Relaxed structures: CdSiAs2

In CdSiAs2, one Cd atom in 8 was replaced by Sc or Zr. All runs used one cell of 32 atoms, in which the atoms and the lattice relaxed.

CdSiAs2 (I-42d), relaxed in vdW-DF2 (VASP):
{"group": "I-42d", "cell": {"a": 6.167, "c": 11.362}, "sites": [["As", "8d", 0.2093, 0.25, 0.625], ["Cd", "4a", 0, 0, 0], ["Si", "4b", 0, 0, 0.5]]}

Sc substituting for Cd in CdSiAs2 (I-42d), 1 in 8, spin-polarized, relaxed in r2SCAN (our DFT code):
{"group": "I-4", "cell": {"a": 8.415, "c": 21.735}, "sites": [["As", "8g", 0.0188, 0.7697, 0.8129], ["As", "8g", 0.0197, 0.7707, 0.3122], ["As", "8g", 0.0205, 0.2702, 0.0628], ["As", "8g", 0.0242, 0.2701, 0.5616], ["Cd", "2a", 0, 0, 0], ["Cd", "2c", 0, 0.5, 0.25], ["Cd", "2d", 0, 0.5, 0.75], ["Cd", "8g", 0.2481, 0.7511, 0.624], ["Sc", "2b", 0, 0, 0.5], ["Si", "4e", 0, 0, 0.2496], ["Si", "4f", 0, 0.5, 0.0005], ["Si", "8g", 0.2492, 0.2502, 0.1256]]}

Sc substituting for Cd in CdSiAs2 (I-42d), 1 in 8, spin-polarized, relaxed in PBEsol (our DFT code):
{"group": "I-4", "cell": {"a": 8.353, "c": 21.781}, "sites": [["As", "8g", 0.016, 0.7675, 0.8132], ["As", "8g", 0.0175, 0.7693, 0.312], ["As", "8g", 0.0188, 0.2683, 0.063], ["As", "8g", 0.0247, 0.2684, 0.5612], ["Cd", "2a", 0, 0, 0], ["Cd", "2c", 0, 0.5, 0.25], ["Cd", "2d", 0, 0.5, 0.75], ["Cd", "8g", 0.2464, 0.7524, 0.6233], ["Sc", "2b", 0, 0, 0.5], ["Si", "4e", 0, 0, 0.2491], ["Si", "4f", 0, 0.5, 0.001], ["Si", "8g", 0.2488, 0.2504, 0.126]]}

Sc substituting for Cd in CdSiAs2 (I-42d), 1 in 8, spin-polarized, relaxed in vdW-DF2 (VASP) (doubtful):
{"group": "I-4", "cell": {"a": 8.729, "c": 22.796}, "sites": [["As", "8g", 0.0189, 0.7684, 0.8136], ["As", "8g", 0.0192, 0.27, 0.0631], ["As", "8g", 0.0196, 0.7707, 0.3115], ["As", "8g", 0.0255, 0.2664, 0.5602], ["Cd", "2a", 0, 0, 0], ["Cd", "2c", 0, 0.5, 0.25], ["Cd", "2d", 0, 0.5, 0.75], ["Cd", "8g", 0.2459, 0.7523, 0.6243], ["Sc", "2b", 0, 0, 0.5], ["Si", "4e", 0, 0, 0.2486], ["Si", "4f", 0, 0.5, 0.0013], ["Si", "8g", 0.2485, 0.7488, 0.3745]]}

Sc substituting for Cd in CdSiAs2 (I-42d), 1 in 8, spin-polarized, relaxed in r2SCAN+D3(BJ)-ATM (our DFT code):
{"group": "I-4", "cell": {"a": 8.386, "c": 21.614}, "sites": [["As", "8g", 0.0186, 0.7696, 0.8129], ["As", "8g", 0.0195, 0.7706, 0.3122], ["As", "8g", 0.0203, 0.2701, 0.0628], ["As", "8g", 0.0242, 0.2701, 0.5616], ["Cd", "2a", 0, 0, 0], ["Cd", "2c", 0, 0.5, 0.25], ["Cd", "2d", 0, 0.5, 0.75], ["Cd", "8g", 0.2479, 0.7511, 0.6239], ["Sc", "2b", 0, 0, 0.5], ["Si", "4e", 0, 0, 0.2495], ["Si", "4f", 0, 0.5, 0.0006], ["Si", "8g", 0.2491, 0.2502, 0.1257]]}

Sc substituting for Cd in CdSiAs2 (I-42d), 1 in 8, spin-polarized, relaxed in HSE06 (our DFT code):
{"group": "I-4", "cell": {"a": 8.411, "c": 21.788}, "sites": [["As", "8g", 0.019, 0.77, 0.8128], ["As", "8g", 0.0199, 0.7708, 0.3123], ["As", "8g", 0.0209, 0.2705, 0.0627], ["As", "8g", 0.0243, 0.2705, 0.5618], ["Cd", "2a", 0, 0, 0], ["Cd", "2c", 0, 0.5, 0.25], ["Cd", "2d", 0, 0.5, 0.75], ["Cd", "8g", 0.2484, 0.7512, 0.6239], ["Sc", "2b", 0, 0, 0.5], ["Si", "4e", 0, 0, 0.2496], ["Si", "4f", 0, 0.5, 0.0003], ["Si", "8g", 0.2492, 0.2502, 0.1256]]}

Zr substituting for Cd in CdSiAs2 (I-42d), 1 in 8, spin-polarized, relaxed in r2SCAN (our DFT code):
{"group": "I-4", "cell": {"a": 8.392, "c": 21.893}, "sites": [["As", "8g", 0.018, 0.7707, 0.8121], ["As", "8g", 0.0202, 0.7698, 0.3125], ["As", "8g", 0.0206, 0.2698, 0.0628], ["As", "8g", 0.0236, 0.2706, 0.5619], ["Cd", "2a", 0, 0, 0], ["Cd", "2c", 0, 0.5, 0.25], ["Cd", "2d", 0, 0.5, 0.75], ["Cd", "8g", 0.2488, 0.7511, 0.6242], ["Si", "4e", 0, 0, 0.2505], ["Si", "4f", 0, 0.5, 0.0009], ["Si", "8g", 0.2483, 0.7514, 0.874], ["Zr", "2b", 0, 0, 0.5]]}

Zr substituting for Cd in CdSiAs2 (I-42d), 1 in 8, spin-polarized, relaxed in PBEsol (our DFT code):
{"group": "I-4", "cell": {"a": 8.334, "c": 21.934}, "sites": [["As", "8g", 0.015, 0.7685, 0.8126], ["As", "8g", 0.0178, 0.7684, 0.3122], ["As", "8g", 0.0197, 0.2679, 0.0629], ["As", "8g", 0.0238, 0.2684, 0.5613], ["Cd", "2a", 0, 0, 0], ["Cd", "2c", 0, 0.5, 0.25], ["Cd", "2d", 0, 0.5, 0.75], ["Cd", "8g", 0.2474, 0.2478, 0.3767], ["Si", "4e", 0, 0, 0.2499], ["Si", "4f", 0, 0.5, 0.0015], ["Si", "8g", 0.2487, 0.2488, 0.1264], ["Zr", "2b", 0, 0, 0.5]]}

Zr substituting for Cd in CdSiAs2 (I-42d), 1 in 8, spin-polarized, relaxed in vdW-DF2 (VASP):
{"group": "I-4", "cell": {"a": 8.716, "c": 22.895}, "sites": [["As", "8g", 0.019, 0.7691, 0.8129], ["As", "8g", 0.0195, 0.7701, 0.3118], ["As", "8g", 0.0206, 0.2699, 0.0631], ["As", "8g", 0.0235, 0.2663, 0.5606], ["Cd", "2a", 0, 0, 0], ["Cd", "2c", 0, 0.5, 0.25], ["Cd", "2d", 0, 0.5, 0.75], ["Cd", "8g", 0.2484, 0.2485, 0.3754], ["Si", "4e", 0, 0, 0.2493], ["Si", "4f", 0, 0.5, 0.0014], ["Si", "8g", 0.2493, 0.2507, 0.1258], ["Zr", "2b", 0, 0, 0.5]]}

Zr substituting for Cd in CdSiAs2 (I-42d), 1 in 8, spin-polarized, relaxed in r2SCAN+D3(BJ)-ATM (our DFT code):
{"group": "I-4", "cell": {"a": 8.362, "c": 21.78}, "sites": [["As", "8g", 0.0177, 0.7706, 0.8121], ["As", "8g", 0.02, 0.7696, 0.3126], ["As", "8g", 0.0205, 0.2696, 0.0628], ["As", "8g", 0.0237, 0.2707, 0.5619], ["Cd", "2a", 0, 0, 0], ["Cd", "2c", 0, 0.5, 0.25], ["Cd", "2d", 0, 0.5, 0.75], ["Cd", "8g", 0.2486, 0.751, 0.6241], ["Si", "4e", 0, 0, 0.2505], ["Si", "4f", 0, 0.5, 0.0009], ["Si", "8g", 0.2482, 0.7515, 0.8739], ["Zr", "2b", 0, 0, 0.5]]}

Zr substituting for Cd in CdSiAs2 (I-42d), 1 in 8, spin-polarized, relaxed in HSE06 (our DFT code):
{"group": "I-4", "cell": {"a": 8.388, "c": 21.937}, "sites": [["As", "8g", 0.0179, 0.7708, 0.8123], ["As", "8g", 0.0203, 0.77, 0.3125], ["As", "8g", 0.0208, 0.27, 0.0628], ["As", "8g", 0.0244, 0.2709, 0.5618], ["Cd", "2a", 0, 0, 0], ["Cd", "2c", 0, 0.5, 0.25], ["Cd", "2d", 0, 0.5, 0.75], ["Cd", "8g", 0.2485, 0.7514, 0.6239], ["Si", "4e", 0, 0, 0.2504], ["Si", "4f", 0, 0.5, 0.0008], ["Si", "8g", 0.2483, 0.7514, 0.874], ["Zr", "2b", 0, 0, 0.5]]}
